Magnetic moments of SrVMn2O7 (Pmmn)

The starting structure is that of SrV3O7 (Pmmn), with the V on one of its sites replaced by Mn.

VASP relaxed the atoms and the lattice in PBE+U, with PBE PAW potentials (O, V_pv, Mn_pv, Sr_sv), a 520 eV cutoff, Gaussian smearing of 0.05 eV, U = 3.25 eV on V d, U = 3.9 eV on Mn d and 4×2×4 k-points along the computed cell's own vectors. r2SCAN was run once at that geometry, with no U, from the same starting spins. The spins are collinear and spin–orbit coupling is left out, so no moment has an orbital part. An atom's moment is the part within a sphere round it, so the atoms' moments needn't add up to the cell's. In a test, such moments on V to Ni lay typically 0.2 to 0.4 μB from measured ordered moments. In a test, a search of spin orders like the one below ended with antiparallel spins for three in four known antiferromagnets, and with parallel ones for seven in eight ferromagnets.

Computing times, on virtual CPUs of a shared server
Method | k-points | Work | Runs | Total CPU time
PBE+U (VASP) | 4×2×4 | 1 cell of 22 atoms, relaxed | 5 | 3.1 h
r2SCAN (VASP) | 4×2×4 | 1 cell of 22 atoms, fixed geometry | 1 | 70 min
A total includes any relaxation, mostly from another method's geometry, and further runs for band edges, spin states, other properties or references, whose cells and meshes can differ.

The PBE+U formation energy is against the pure elements, each relaxed by the same method but with no U on V or Mn. It includes the fitted corrections of Wang et al. (2021) that the Materials Project uses: −0.687 eV for each O, −1.700 eV for each V and −1.668 eV for each Mn. In a test on known compounds, such values lay typically 0.05 eV per atom from measured enthalpies, and over 0.18 in one case of ten. It doesn't show whether the crystal is stable against other compounds.

The crystal is orthorhombic (Pmmn). Its 22-atom cell in JSON:
{"lattice_angstrom": [[5.4114, 0.0, 0.0], [0.0, 10.5793, 0.0], [0.0, 0.0, 5.5577]], "species": ["O", "O", "O", "O", "O", "O", "O", "O", "O", "O", "O", "O", "O", "O", "V", "V", "Mn", "Mn", "Mn", "Mn", "Sr", "Sr"], "fractional": [[0.5, 0.0, 0.6262], [0.0, 0.5, 0.3738], [0.0, 0.1853, 0.6337], [0.5, 0.3147, 0.3663], [0.5, 0.6853, 0.3663], [0.0, 0.8147, 0.6337], [0.7351, 0.1302, 0.0546], [0.2351, 0.3698, 0.9454], [0.7649, 0.6302, 0.9454], [0.2649, 0.8698, 0.0546], [0.7649, 0.3698, 0.9454], [0.2649, 0.1302, 0.0546], [0.7351, 0.8698, 0.0546], [0.2351, 0.6302, 0.9454], [0.5, 0.0, 0.9238], [0.0, 0.5, 0.0762], [0.5, 0.264, 0.0786], [0.5, 0.736, 0.0786], [0.0, 0.236, 0.9214], [0.0, 0.764, 0.9214], [0.0, 0.0, 0.3931], [0.5, 0.5, 0.6069]]}

Spin moments in μB, in the same order of atoms:
PBE+U: −0.13 −0.13 0.07 0.07 0.07 0.07 −0.04 −0.04 −0.04 −0.04 −0.04 −0.04 −0.04 −0.04 1.14 1.14 2.88 2.88 2.88 2.88 0.01 0.01
r2SCAN: −0.13 −0.13 0.20 0.20 0.20 0.20 0.00 0.00 0.00 0.00 0.00 0.00 0.00 0.00 1.10 1.10 2.65 2.65 2.65 2.65 0.01 0.01

Net spin moment of the 22-atom cell: PBE+U gives 14.00 μB, r2SCAN gives 14.01 μB
Formation energy: PBE+U gives −2.149 eV/atom
Volume: PBE+U gives 14.46 Å³ per atom

In PBE+U the state given has parallel spins, and a gap at the computed k-points. Its spins started with sizes of 3 μB on V and 5 μB on Mn. The crystal was first relaxed from a start with parallel spins, and two other patterns of signs were then tried at that geometry. The first state is the one given. The nearest other had antiparallel spins that cancel, and lay 8 meV per atom of Mn or V above it. So small a difference leaves the true order open. The relaxation kept the symmetry of the atoms and their starting spins. Any distortions of under 0.02 Å were then averaged out.